Relaxed structures: Sc3Ta2NbC6

Films of Sc3Ta2NbC6 with (010) faces were cut to different thicknesses. Each has the bulk's composition, and bare surfaces. Indices refer to the conventional cell of the ordered crystal (C2/m). On the hexagonal axes of the simpler crystal in which Nb and Ta aren't told apart, (010) is of the type {11-20}. The in-plane lattice was held at the bulk's, and all atoms relaxed.

Sc3Ta2NbC6 (C2/m), relaxed in PBEsol:
{"group": "C2/m", "cell": {"a": 5.493, "b": 9.514, "c": 5.567, "beta": 109.22}, "sites": [["C", "4i", 0.2443, 0, 0.7361], ["C", "8j", 0.2459, 0.3328, 0.736], ["Nb", "2d", 0, 0.5, 0.5], ["Sc", "2a", 0, 0, 0], ["Sc", "4g", 0, 0.3337, 0], ["Ta", "4h", 0, 0.1667, 0.5]]}

The (010) surface of Sc3Ta2NbC6 (C2/m), 4.8 Å film, relaxed in r2SCAN:
12
Lattice="5.6122 0.0004 0 -1.8225 5.2275 0 0 0 16.1812" pbc="T T F"
Sc 0 0 6.522
C 3.569 1.341 6.501
C 0.221 3.887 6.501
Ta 1.895 2.614 6.672
Nb 2.806 0 8.091
C 0.986 1.327 8.091
Sc -0.911 2.614 8.091
C 2.803 3.9 8.091
Ta 1.895 2.614 9.51
Sc 0 0 9.659
C 3.569 1.341 9.68
C 0.221 3.887 9.68

The (010) surface of Sc3Ta2NbC6 (C2/m), 4.8 Å film, relaxed in PBEsol:
12
Lattice="5.5672 0 0 -1.8082 5.1867 0 0 0 16.1812" pbc="T T F"
Sc 0 0 6.533
C 3.551 1.327 6.513
C 0.208 3.859 6.513
Ta 1.879 2.593 6.67
Nb 2.784 0 8.091
C 0.978 1.318 8.091
Sc -0.904 2.593 8.091
C 2.781 3.869 8.091
Ta 1.879 2.593 9.511
Sc 0 0 9.648
C 3.551 1.327 9.668
C 0.208 3.859 9.668

The (010) surface of Sc3Ta2NbC6 (C2/m), 9.5 Å film, relaxed in r2SCAN:
24
Lattice="5.6122 0.0004 0 -1.8225 5.2275 0 0 0 20.9382" pbc="T T F"
Sc 0 0 6.493
C 3.561 1.361 6.519
C 0.228 3.867 6.519
Ta 1.895 2.614 6.717
Nb 2.806 0 7.908
C 0.986 1.323 7.999
C 2.804 3.905 7.999
Sc -0.911 2.614 8.054
Sc 0 0 9.662
C 3.676 1.287 9.717
C 0.114 3.941 9.717
Ta 1.895 2.614 9.808
Ta 2.806 0 11.13
C 1.025 1.328 11.221
C 2.765 3.9 11.221
Sc -0.911 2.614 11.276
Sc 0 0 12.884
C 3.715 1.291 12.939
C 0.075 3.937 12.939
Nb 1.895 2.614 13.03
Ta 2.806 0 14.221
C 1.14 1.253 14.419
Sc -0.911 2.614 14.445
C 2.65 3.975 14.419

The (010) surface of Sc3Ta2NbC6 (C2/m), 9.5 Å film, relaxed in PBEsol:
24
Lattice="5.5672 0 0 -1.8082 5.1867 0 0 0 20.9382" pbc="T T F"
Sc 0 0 6.529
C 3.546 1.344 6.542
C 0.213 3.843 6.542
Ta 1.879 2.593 6.74
Nb 2.784 0 7.972
C 0.977 1.315 8.037
C 2.782 3.871 8.037
Sc -0.904 2.593 8.079
Sc 0 0 9.67
C 3.654 1.273 9.705
C 0.105 3.913 9.705
Ta 1.879 2.593 9.79
Ta 2.784 0 11.148
C 1.009 1.32 11.234
C 2.75 3.867 11.234
Sc -0.904 2.593 11.268
Sc 0 0 12.859
C 3.686 1.278 12.901
C 0.073 3.909 12.901
Nb 1.879 2.593 12.966
Ta 2.784 0 14.198
C 1.117 1.25 14.397
Sc -0.904 2.593 14.409
C 2.642 3.937 14.397

The (010) surface of Sc3Ta2NbC6 (C2/m), 14.3 Å film, relaxed in r2SCAN:
36
Lattice="5.6122 0.0004 0 -1.8225 5.2275 0 0 0 25.6952" pbc="T T F"
Sc 0 0 6.47
C 3.556 1.353 6.474
C 0.234 3.875 6.474
Ta 1.895 2.614 6.692
Nb 2.806 0 7.944
C 0.99 1.327 7.992
Sc -0.911 2.614 8.044
C 2.8 3.9 7.992
Sc 0 0 9.642
C 3.676 1.286 9.658
Ta 1.895 2.614 9.748
C 0.114 3.942 9.658
Ta 2.806 0 11.232
C 1.027 1.335 11.226
C 2.763 3.893 11.226
Sc -0.911 2.614 11.256
Sc 0 0 12.848
C 3.682 1.274 12.848
Nb 1.895 2.614 12.848
C 0.108 3.954 12.848
Sc -0.911 2.614 14.439
Ta 2.806 0 14.463
C 1.027 1.335 14.469
C 2.763 3.893 14.469
Ta 1.895 2.614 15.948
C 3.676 1.286 16.037
C 0.114 3.942 16.037
Sc 0 0 16.053
C 0.99 1.327 17.703
Sc -0.911 2.614 17.652
C 2.8 3.9 17.703
Nb 2.806 0 17.751
Ta 1.895 2.614 19.003
Sc 0 0 19.226
C 3.556 1.353 19.221
C 0.234 3.875 19.221

The (010) surface of Sc3Ta2NbC6 (C2/m), 14.3 Å film, relaxed in PBEsol:
36
Lattice="5.5672 0 0 -1.8082 5.1867 0 0 0 25.6952" pbc="T T F"
Sc 0 0 6.52
C 3.541 1.336 6.518
C 0.218 3.85 6.518
Ta 1.879 2.593 6.731
Nb 2.784 0 8.016
C 0.979 1.317 8.04
C 2.78 3.87 8.04
Sc -0.904 2.593 8.082
Sc 0 0 9.671
C 3.653 1.275 9.676
C 0.106 3.912 9.676
Ta 1.879 2.593 9.761
C 1.008 1.321 11.244
C 2.751 3.866 11.244
Ta 2.784 0 11.253
Sc -0.904 2.593 11.269
Sc 0 0 12.848
C 3.659 1.267 12.848
Nb 1.879 2.593 12.848
C 0.1 3.92 12.848
Ta 2.784 0 14.442
Sc -0.904 2.593 14.427
C 1.008 1.321 14.451
C 2.751 3.866 14.451
Ta 1.879 2.593 15.934
Sc 0 0 16.024
C 3.653 1.275 16.019
C 0.106 3.912 16.019
Sc -0.904 2.593 17.613
Nb 2.784 0 17.679
C 0.979 1.317 17.655
C 2.78 3.87 17.655
Ta 1.879 2.593 18.964
Sc 0 0 19.176
C 3.541 1.336 19.177
C 0.218 3.85 19.177
